Relaxed structures from a DFT study of interstitial Mo in As2Te3 (C2/m)

They can include metastable forms and reference structures, such as a clean host or a free molecule. Learned potentials proposed many of the starting structures, and made any amorphous part.

A periodic cell (20 As, 1 Mo and 30 Te atoms, charge +4), relaxed in DD-RSH-CAM:
51
Lattice="-0.8559 0 9.9521 7.3066 -10.0542 0.0239 7.3066 10.0542 0.0239" pbc="T T T"
Te 5.401 -2.012 0.299
Te 5.368 6.05 0.341
Te 5.397 -5.864 0.439
Te 12.68 -0.015 0.36
Te 5.399 1.845 0.443
As 2.804 -2.01 1.341
As 10.239 -4.279 1.375
As 10.243 0.256 1.371
As 2.798 1.858 1.387
As 10.103 4.172 1.405
Mo 9.017 -2.01 2.044
Te 7.348 -8.103 2.474
Te 7.35 4.081 2.472
Te 7.399 8.041 2.509
Te 7.313 -3.869 2.987
Te 7.312 -0.147 2.978
Te 3.474 4.066 3.333
Te 3.439 -4.065 3.415
Te 3.439 0.042 3.418
Te 10.788 1.964 3.351
Te 11.15 -2.014 3.566
As 8.255 -6.107 4.04
As 8.263 2.084 4.035
As 0.906 -0.002 4.061
As 8.215 6.032 4.086
As 9.19 -2.01 5.277
As 5.434 -2.009 5.722
As 5.372 -6.053 5.762
As 5.378 2.034 5.768
As 5.331 6.021 5.838
As 12.634 0.012 5.859
Te 2.923 -2.008 6.498
Te 2.896 2.063 6.586
Te 10.198 3.972 6.612
Te 10.084 -4.12 6.652
Te 10.083 0.1 6.654
Te 6.354 -4.028 7.243
Te 6.358 0.006 7.246
Te 6.29 -8.051 7.335
Te 6.293 4.029 7.343
Te 6.319 8.044 7.306
As 3.63 -3.919 8.487
As 3.632 -0.105 8.488
As 10.873 -2.01 8.624
As 10.975 2.302 8.702
As 3.665 3.73 8.681
Te 8.191 -2.019 9.368
Te 1.074 -0.048 9.527
Te 8.379 6.079 9.549
Te 8.363 -6.051 9.593
Te 8.364 2.03 9.589

A periodic cell (20 As, 1 Mo and 30 Te atoms, charge -2), relaxed in DD-RSH-CAM:
51
Lattice="-0.8559 0 9.9521 7.3066 -10.0542 0.0239 7.3066 10.0542 0.0239" pbc="T T T"
Te 5.552 -2.056 0.312
Te 5.53 -5.879 0.446
Te 12.798 0.084 0.364
Te 5.334 1.91 0.482
Te 4.957 6.14 0.54
As 9.712 -3.949 1.337
As 10.23 4.089 1.316
As 2.936 -2.12 1.385
As 10.319 0.258 1.451
As 2.796 1.749 1.477
Te 7.55 8.047 2.283
Te 7.406 4.019 2.391
Te 7.351 -8.036 2.618
Te 7.379 0.075 2.87
Te 6.743 -3.827 3.313
Te 10.898 2.066 3.426
Te 3.383 -4.03 3.502
Te 11.585 -2.181 3.458
Te 3.444 -0.022 3.492
Te 3.963 3.97 3.609
Mo 9.432 -3.881 3.819
As 0.864 -0.06 4.034
As 8.153 6.04 3.986
As 8.351 2.178 4.114
As 8.756 -6.255 4.336
As 8.423 -1.729 4.642
As 12.231 -0.505 5.425
As 6.09 -2.041 5.525
As 5.846 -6.056 5.862
As 5.194 2.123 5.908
As 5.281 5.871 5.874
Te 10.588 4.013 6.433
Te 3.057 -1.976 6.491
Te 9.8 -0.136 6.462
Te 10.038 -4.073 6.565
Te 2.683 2.009 6.795
Te 6.111 8.016 7.244
Te 6.601 -3.951 7.327
Te 6.441 0.164 7.384
Te 6.534 -8.094 7.495
Te 6.202 3.971 7.506
As 3.779 -3.835 8.306
As 10.678 -2.029 8.495
As 3.698 -0.195 8.484
As 11.339 2.228 8.661
As 3.445 3.831 8.8
Te 8.512 6.045 9.495
Te 8.172 -1.9 9.615
Te 1.103 -0.095 9.621
Te 8.509 2.054 9.624
Te 8.164 -6.092 9.753

A periodic cell (20 As, 1 Mo and 30 Te atoms, charge -3, net moment 1 μB), relaxed in DD-RSH-CAM:
51
Lattice="-0.8559 0 9.9521 7.3066 -10.0542 0.0239 7.3066 10.0542 0.0239" pbc="T T T"
Te 5.577 -2.055 0.237
Te 5.535 2.092 0.331
Te 5.364 -5.968 0.376
Te 5.042 6.031 0.549
Te 11.868 0.048 0.844
As 9.277 0.321 1.311
As 10.095 4.252 1.307
As 2.867 -1.977 1.375
As 2.818 1.892 1.44
Mo 7.977 -1.924 1.583
As 9.363 -4.105 1.854
Te 7.595 8.065 2.37
Te 7.661 -7.974 2.722
Te 7.379 3.987 2.798
Te 7.01 -4.074 3.047
Te 6.587 -0.093 3.162
Te 3.468 -4.105 3.336
Te 3.39 -0.04 3.461
Te 11.818 2 3.469
Te 11.796 -2.012 3.607
Te 4.059 4.038 3.562
As 9.298 1.099 3.678
As 9.227 -1.446 3.857
As 0.83 -0.052 4.12
As 8.241 6.029 4.097
As 9.122 -6.074 4.988
As 5.196 2.314 5.532
As 5.096 6.181 5.634
As 5.342 -6.37 5.702
As 5.829 -2.068 5.774
As 12.511 -0.121 5.759
Te 3.288 -2.105 6.266
Te 2.722 2.001 6.515
Te 9.877 -3.965 6.57
Te 10.128 3.921 6.592
Te 10.02 0.077 6.669
Te 6.461 0.164 7.192
Te 6.228 4.094 7.189
Te 6.456 -4.303 7.326
Te 6.154 7.986 7.312
Te 6.269 -8.137 7.424
As 3.775 -4.127 8.318
As 4.078 0.048 8.608
As 10.684 2.028 8.6
As 3.471 4.157 8.728
As 10.674 -1.968 8.924
Te 8.047 -2.13 9.052
Te 8.017 2.24 9.317
Te 8.431 6.085 9.503
Te 1.244 0.016 9.569
Te 8.15 -5.99 9.783

A periodic cell (20 As and 30 Te atoms), relaxed in HSE06:
50
Lattice="-0.8559 0 9.9521 7.3066 -10.0542 0.0239 7.3066 10.0542 0.0239" pbc="T T T"
Te 5.391 6.027 0.324
Te 5.392 -6.033 0.374
Te 5.411 -2.011 0.394
Te 12.697 0.006 0.351
Te 5.393 2.012 0.369
As 10.23 -4.032 1.436
As 2.924 -2.013 1.416
As 10.228 0.009 1.438
As 2.878 1.98 1.387
As 10.182 4.049 1.413
Te 7.453 8.044 2.614
Te 7.472 -8.032 2.674
Te 7.467 4.01 2.668
Te 7.543 -4.003 2.787
Te 7.54 -0.023 2.785
Te 3.575 -4.006 3.38
Te 11.031 -2.01 3.365
Te 3.581 -0.02 3.377
Te 10.959 2.045 3.395
Te 3.66 3.985 3.37
As 1.097 -0.013 4.113
As 8.397 6.043 4.135
As 8.507 -6.052 4.198
As 8.498 2.028 4.194
As 8.594 -2.014 4.27
As 12.575 0.017 5.802
As 5.263 6.019 5.774
As 5.398 -6.027 5.862
As 5.465 -2.013 5.892
As 5.39 2.006 5.857
Te 10.113 -4.043 6.612
Te 2.969 -2.012 6.579
Te 10.117 0.025 6.613
Te 2.912 1.976 6.583
Te 10.225 4.056 6.607
Te 6.251 8.042 7.226
Te 6.32 -8.081 7.302
Te 6.315 4.058 7.294
Te 6.384 -4.04 7.383
Te 6.381 0.017 7.378
As 10.842 -2.009 8.549
As 3.612 -4.017 8.566
As 3.611 -0.01 8.562
As 10.91 2.047 8.62
As 3.604 3.985 8.594
Te 8.414 -6.047 9.649
Te 1.114 -0.014 9.581
Te 8.414 2.024 9.647
Te 8.421 6.042 9.604
Te 8.395 -2.011 9.67

A periodic cell (20 As, 1 Mo and 30 Te atoms, charge +2, net moment 2 μB), relaxed in HSE06:
51
Lattice="-0.8559 0 9.9521 7.3066 -10.0542 0.0239 7.3066 10.0542 0.0239" pbc="T T T"
Te 5.216 -2.032 0.214
Te 5.334 -5.952 0.327
Te 5.329 1.89 0.317
Te 5.532 5.937 0.44
Te 12.837 0.06 0.476
Mo 10.958 -2.035 0.759
As 2.756 -2.035 1.38
As 2.815 1.857 1.361
As 10.121 4.131 1.381
As 10.019 -4.361 1.518
As 10.047 0.303 1.519
Te 7.715 -3.954 2.812
Te 7.717 -0.105 2.788
Te 7.489 4.029 2.828
Te 7.496 8.024 2.843
Te 7.499 -8.094 2.852
Te 3.648 -4.02 3.229
Te 3.657 -0.047 3.225
Te 10.925 1.984 3.421
Te 3.637 4.019 3.376
Te 11.338 -2.028 3.503
As 8.813 -2.024 4.322
As 1.26 -0.041 4.263
As 8.507 2.1 4.346
As 8.551 6.025 4.278
As 8.539 -6.174 4.364
As 5.358 6.005 5.723
As 5.414 -6.039 5.816
As 5.301 -2.033 5.789
As 12.675 -0.011 5.752
As 5.384 1.98 5.798
Te 2.877 2.075 6.41
Te 10.211 3.916 6.438
Te 2.771 -2.036 6.463
Te 10.183 -3.993 6.7
Te 10.192 -0.057 6.702
Te 6.526 8.02 7.02
Te 6.338 -8.051 7.308
Te 6.283 -3.973 7.332
Te 6.27 -0.08 7.318
Te 6.318 3.983 7.294
As 10.973 -2.028 8.313
As 3.495 -4.067 8.488
As 3.487 -0.007 8.487
As 11.008 1.963 8.682
As 3.696 4.032 8.662
Te 8.372 -6.025 9.605
Te 0.982 0.022 9.564
Te 8.384 1.958 9.602
Te 8.294 5.966 9.582
Te 7.635 -2.018 9.859

A periodic cell (20 As, 1 Mo and 30 Te atoms, charge +3, net moment 1 μB), relaxed in DD-RSH-CAM:
51
Lattice="-0.8559 0 9.9521 7.3066 -10.0542 0.0239 7.3066 10.0542 0.0239" pbc="T T T"
Te 8.412 -2.011 0.132
Te 5.71 6.117 0.227
Te 5.187 -2.014 0.341
Te 13.015 -0.082 0.258
Te 5.371 -5.957 0.42
Te 5.374 1.932 0.413
Mo 10.989 -2.012 0.693
As 2.698 -2.013 1.39
As 2.809 1.87 1.362
As 10.111 4.16 1.388
As 10.085 -4.307 1.551
As 10.085 0.282 1.554
Te 7.347 -8.107 2.649
Te 7.342 4.085 2.645
Te 7.711 -3.928 2.741
Te 7.706 -0.097 2.738
Te 7.324 8.045 2.787
Te 3.516 -3.946 3.283
Te 3.521 -0.077 3.282
Te 11.261 -2.01 3.431
Te 10.85 2.109 3.515
Te 3.549 3.925 3.486
As 8.349 -6.19 4.24
As 1.041 0.012 4.165
As 8.342 2.166 4.235
As 8.342 6.02 4.187
As 8.752 -2.012 4.337
As 12.588 0.053 5.813
As 5.591 1.917 5.847
As 5.278 5.985 5.784
As 5.601 -5.941 5.855
As 5.603 -2.014 5.914
Te 3.049 1.996 6.362
Te 10.366 4.035 6.379
Te 10.064 -4.137 6.549
Te 3.053 -2.014 6.501
Te 10.066 0.121 6.55
Te 6.403 -8.053 7.282
Te 6.399 4.029 7.271
Te 6.471 -3.956 7.523
Te 6.466 -0.062 7.515
Te 5.77 8.042 7.589
As 10.47 -2.009 8.137
As 3.577 -4.015 8.459
As 3.574 -0.012 8.451
As 3.805 3.977 8.731
As 11.108 2.053 8.759
Te 1.054 0.06 9.452
Te 8.362 5.97 9.475
Te 8.464 -6.015 9.623
Te 8.461 1.991 9.624

A periodic cell (20 As, 1 Mo and 30 Te atoms, charge +2, net moment 2 μB), relaxed in DD-RSH-CAM:
51
Lattice="-0.8559 0 9.9521 7.3066 -10.0542 0.0239 7.3066 10.0542 0.0239" pbc="T T T"
Te 5.215 -2.031 0.222
Te 5.34 -5.948 0.337
Te 5.336 1.886 0.325
Te 5.535 5.94 0.447
Te 12.839 0.055 0.483
Mo 10.963 -2.035 0.771
As 2.726 -2.035 1.37
As 2.805 1.878 1.365
As 10.111 4.111 1.387
As 10.019 -4.356 1.521
As 10.046 0.298 1.525
Te 7.486 -8.097 2.838
Te 7.703 -3.957 2.827
Te 7.705 -0.104 2.804
Te 7.474 4.034 2.814
Te 7.475 8.024 2.85
Te 3.644 -4.018 3.229
Te 3.654 -0.047 3.226
Te 10.924 2.002 3.431
Te 3.638 4.002 3.383
Te 11.34 -2.027 3.52
As 8.799 -2.025 4.349
As 1.254 -0.039 4.277
As 8.544 6.024 4.291
As 8.521 -6.181 4.374
As 8.486 2.108 4.354
As 12.685 -0.021 5.737
As 5.366 6.014 5.709
As 5.45 -6.033 5.811
As 5.329 -2.034 5.787
As 5.416 1.974 5.791
Te 2.779 -2.036 6.442
Te 2.887 2.076 6.401
Te 10.225 3.915 6.425
Te 10.176 -4 6.687
Te 10.185 -0.05 6.685
Te 6.524 8.019 7.044
Te 6.358 -8.056 7.308
Te 6.287 -0.082 7.338
Te 6.339 3.986 7.294
Te 6.302 -3.969 7.355
As 10.981 -2.027 8.318
As 3.497 -4.068 8.487
As 3.49 -0.006 8.484
As 3.698 4.029 8.639
As 11.011 1.965 8.659
Te 0.963 0.026 9.546
Te 8.364 -6.027 9.592
Te 8.377 1.96 9.591
Te 8.274 5.959 9.565
Te 7.638 -2.016 9.832
